Relaxed structures: MnCu5

Films of MnCu5 with (001) faces were cut to different thicknesses. Each has the bulk's composition, and bare surfaces. Indices refer to the conventional cell of the ordered crystal (P2/m). On the cubic axes of the simpler crystal in which Mn and Cu aren't told apart, (001) is of the type {111}. The in-plane lattice was held at the bulk's, and all atoms relaxed.

The (001) surface of MnCu5 (P2/m), 6.3 Å film, spin-polarized, relaxed in PBE (GPAW):
6
Lattice="2.6122 0 0 0 4.4868 0 0 0 17.2841" pbc="T T F"
Cu 0 3.737 6.527
Cu 1.306 1.487 6.558
Cu 0 2.224 8.642
Mn 1.306 4.467 8.642
Cu 1.306 2.961 10.726
Cu 0 0.711 10.757

The (001) surface of MnCu5 (P2/m), 12.7 Å film, spin-polarized, relaxed in PBE (GPAW):
12
Lattice="2.6122 0 0 0 4.4868 0 0 0 23.6314" pbc="T T F"
Cu 0 3.733 6.517
Cu 1.306 1.491 6.55
Mn 1.306 4.47 8.618
Cu 0 2.225 8.655
Cu 0 0.716 10.777
Cu 1.306 2.956 10.752
Cu 1.306 1.453 12.88
Cu 0 3.693 12.854
Cu 0 2.184 14.977
Mn 1.306 4.426 15.014
Cu 0 0.676 17.115
Cu 1.306 2.918 17.081

The (001) surface of MnCu5 (P2/m), 19.0 Å film, spin-polarized, relaxed in PBE (GPAW):
18
Lattice="2.6122 0 0 0 4.4868 0 0 0 29.9787" pbc="T T F"
Cu 1.306 1.507 6.54
Cu 0 3.748 6.504
Cu 0 2.236 8.645
Mn 1.306 4.48 8.607
Cu 1.306 2.966 10.74
Cu 0 0.726 10.769
Cu 0 3.698 12.843
Cu 1.306 1.462 12.875
Cu 0 2.185 14.989
Mn 1.306 4.428 14.989
Cu 0 0.672 17.135
Cu 1.306 2.908 17.104
Cu 1.306 1.405 19.239
Cu 0 3.644 19.21
Cu 0 2.134 21.334
Mn 1.306 4.377 21.372
Cu 1.306 2.863 23.439
Cu 0 0.622 23.475
